Relaxed structures: LaFe2C2

Biaxial strain was applied to LaFe2C2 in the (001) plane. Positive strain is tensile. Indices refer to the conventional cell of the ordered crystal (I4/mmm). The atoms and the rest of the lattice relaxed, so that the only stress is the imposed one.

LaFe2C2 (I4/mmm), relaxed in r2SCAN (our DFT code):
{"group": "I4/mmm", "cell": {"a": 3.44, "c": 10.408}, "sites": [["C", "4e", 0, 0, 0.3317], ["Fe", "4d", 0, 0.5, 0.25], ["La", "2a", 0, 0, 0]]}

LaFe2C2 (I4/mmm), relaxed in MS1 (VASP):
{"group": "I4/mmm", "cell": {"a": 3.448, "c": 10.292}, "sites": [["C", "4e", 0, 0, 0.3332], ["Fe", "4d", 0, 0.5, 0.25], ["La", "2a", 0, 0, 0]]}

LaFe2C2 (I4/mmm), relaxed in LDA (CP2K):
{"group": "I4/mmm", "cell": {"a": 3.418, "c": 10.188}, "sites": [["C", "4e", 0, 0, 0.3312], ["Fe", "4d", 0, 0.5, 0.25], ["La", "2a", 0, 0, 0]]}

LaFe2C2 (I4/mmm), +1.5% biaxial strain in the (001) plane, relaxed in r2SCAN (our DFT code):
{"group": "I4/mmm", "cell": {"a": 3.492, "c": 10.244}, "sites": [["C", "4e", 0, 0, 0.3288], ["Fe", "4d", 0, 0.5, 0.25], ["La", "2a", 0, 0, 0]]}

LaFe2C2 (I4/mmm), +1.5% biaxial strain in the (001) plane, relaxed in PBEsol (our DFT code):
{"group": "I4/mmm", "cell": {"a": 3.471, "c": 10.106}, "sites": [["C", "4e", 0, 0, 0.3308], ["Fe", "4d", 0, 0.5, 0.25], ["La", "2a", 0, 0, 0]]}

LaFe2C2 (I4/mmm), +1.5% biaxial strain in the (001) plane, relaxed in MS1 (VASP):
{"group": "I4/mmm", "cell": {"a": 3.498, "c": 10.12}, "sites": [["C", "4e", 0, 0, 0.3302], ["Fe", "4d", 0, 0.5, 0.25], ["La", "2a", 0, 0, 0]]}

LaFe2C2 (I4/mmm), +1.5% biaxial strain in the (001) plane, relaxed in HSE06 (our DFT code):
{"group": "I4/mmm", "cell": {"a": 3.547, "c": 9.841}, "sites": [["C", "4e", 0, 0, 0.3225], ["Fe", "4d", 0, 0.5, 0.25], ["La", "2a", 0, 0, 0]]}

LaFe2C2 (I4/mmm), +3% biaxial strain in the (001) plane, relaxed in r2SCAN (our DFT code):
{"group": "I4/mmm", "cell": {"a": 3.544, "c": 10.088}, "sites": [["C", "4e", 0, 0, 0.3267], ["Fe", "4d", 0, 0.5, 0.25], ["La", "2a", 0, 0, 0]]}

LaFe2C2 (I4/mmm), +3% biaxial strain in the (001) plane, relaxed in PBEsol (our DFT code):
{"group": "I4/mmm", "cell": {"a": 3.522, "c": 9.953}, "sites": [["C", "4e", 0, 0, 0.3287], ["Fe", "4d", 0, 0.5, 0.25], ["La", "2a", 0, 0, 0]]}

LaFe2C2 (I4/mmm), +3% biaxial strain in the (001) plane, relaxed in MS1 (VASP):
{"group": "I4/mmm", "cell": {"a": 3.55, "c": 9.968}, "sites": [["C", "4e", 0, 0, 0.328], ["Fe", "4d", 0, 0.5, 0.25], ["La", "2a", 0, 0, 0]]}

LaFe2C2 (I4/mmm), +3% biaxial strain in the (001) plane, relaxed in HSE06 (our DFT code):
{"group": "I4/mmm", "cell": {"a": 3.6, "c": 9.741}, "sites": [["C", "4e", 0, 0, 0.3213], ["Fe", "4d", 0, 0.5, 0.25], ["La", "2a", 0, 0, 0]]}

LaFe2C2 (I4/mmm), +4.5% biaxial strain in the (001) plane, relaxed in r2SCAN (our DFT code):
{"group": "I4/mmm", "cell": {"a": 3.595, "c": 9.955}, "sites": [["C", "4e", 0, 0, 0.3251], ["Fe", "4d", 0, 0.5, 0.25], ["La", "2a", 0, 0, 0]]}

LaFe2C2 (I4/mmm), +4.5% biaxial strain in the (001) plane, relaxed in PBEsol (our DFT code):
{"group": "I4/mmm", "cell": {"a": 3.574, "c": 9.825}, "sites": [["C", "4e", 0, 0, 0.3271], ["Fe", "4d", 0, 0.5, 0.25], ["La", "2a", 0, 0, 0]]}

LaFe2C2 (I4/mmm), +4.5% biaxial strain in the (001) plane, relaxed in MS1 (VASP):
{"group": "I4/mmm", "cell": {"a": 3.602, "c": 9.846}, "sites": [["C", "4e", 0, 0, 0.3264], ["Fe", "4d", 0, 0.5, 0.25], ["La", "2a", 0, 0, 0]]}

LaFe2C2 (I4/mmm), +4.5% biaxial strain in the (001) plane, relaxed in HSE06 (our DFT code):
{"group": "I4/mmm", "cell": {"a": 3.652, "c": 9.66}, "sites": [["C", "4e", 0, 0, 0.32], ["Fe", "4d", 0, 0.5, 0.25], ["La", "2a", 0, 0, 0]]}

LaFe2C2 (I4/mmm), +4.5% biaxial strain in the (001) plane, relaxed in LDA (CP2K):
{"group": "I4/mmm", "cell": {"a": 3.572, "c": 9.793}, "sites": [["C", "4e", 0, 0, 0.3254], ["Fe", "4d", 0, 0.5, 0.25], ["La", "2a", 0, 0, 0]]}

LaFe2C2 (I4/mmm), +4.5% biaxial strain in the (001) plane, other dimensions held, relaxed in r2SCAN (our DFT code):
{"group": "I4/mmm", "cell": {"a": 3.595, "c": 10.409}, "sites": [["C", "4e", 0, 0, 0.3225], ["Fe", "4d", 0, 0.5, 0.25], ["La", "2a", 0, 0, 0]]}

LaFe2C2 (I4/mmm), +4.5% biaxial strain in the (001) plane, other dimensions held, relaxed in PBEsol (our DFT code):
{"group": "I4/mmm", "cell": {"a": 3.574, "c": 10.269}, "sites": [["C", "4e", 0, 0, 0.3243], ["Fe", "4d", 0, 0.5, 0.25], ["La", "2a", 0, 0, 0]]}

LaFe2C2 (I4/mmm), +4.5% biaxial strain in the (001) plane, other dimensions held, relaxed in MS1 (VASP):
{"group": "I4/mmm", "cell": {"a": 3.602, "c": 10.298}, "sites": [["C", "4e", 0, 0, 0.3236], ["Fe", "4d", 0, 0.5, 0.25], ["La", "2a", 0, 0, 0]]}

LaFe2C2 (I4/mmm), +4.5% biaxial strain in the (001) plane, other dimensions held, relaxed in HSE06 (our DFT code):
{"group": "I4/mmm", "cell": {"a": 3.652, "c": 9.962}, "sites": [["C", "4e", 0, 0, 0.3177], ["Fe", "4d", 0, 0.5, 0.25], ["La", "2a", 0, 0, 0]]}
